Monoclinic In7GaAs4Bi4 from first principles

In7GaAs4Bi4 was modelled from In7GaAs4Sb4 (Pm; itself made from InSb by substitution) by replacing Sb by Bi.

VASP relaxed the cell in r2SCAN, with PBE PAW potentials (Ga_d, As, In_d, Bi_d), a 450 eV cutoff, Gaussian smearing of 0.02 eV. A copy was also relaxed with PBEsol (VASP) and the machine-learned potential PET-OMat-S.

Computing times, on virtual CPUs of a shared Intel Xeon server
Method | k-points | One run
r2SCAN (VASP) | 4×6×2 | not given
r2SCAN (GPAW) | 4×6×2 | 12 min on 8 CPUs
PBEsol (VASP) | 4×6×2 | not given
PET-OMat-S | n/a | under 1 s on 1 CPU
One run is the wall time to compute the 16-atom cell from scratch, at fixed geometry with those k-points, plus any analysis of its bands, orbitals and charges, which differs between methods.

The crystal is monoclinic (Pm). Its primitive cell in POSCAR format:
In7GaAs4Bi4
1.0
7.8071 0 -0.0037
0 4.5047 0
-2.6094 0 14.7946
Ga As In Bi
1 4 7 4
Direct
0.0164 0.5 0.5029
0.1745 0 0.5493
0.1915 0.5 0.069
0.6873 0 0.068
0.4313 0 0.3068
0.0074 0 0.0178
0.7336 0 0.2491
0.4798 0 0.487
0.7481 0.5 0.7494
0.2459 0 0.7292
0.503 0.5 0.014
0.2631 0.5 0.2474
0.9497 0 0.8204
0.9431 0.5 0.3186
0.695 0.5 0.5552
0.4302 0.5 0.8158

Property | Method and value
Formation energy (eV/atom) | r2SCAN gives −0.180, PBEsol gives −0.028, PET-OMat-S gives −0.065
Volume per atom (Å³) | r2SCAN gives 32.52, PBEsol gives 32.09, PET-OMat-S gives 33.94

It has no band gap in r2SCAN.

At 0 K, PET-OMat-S finds a vibration that is very soft or unstable.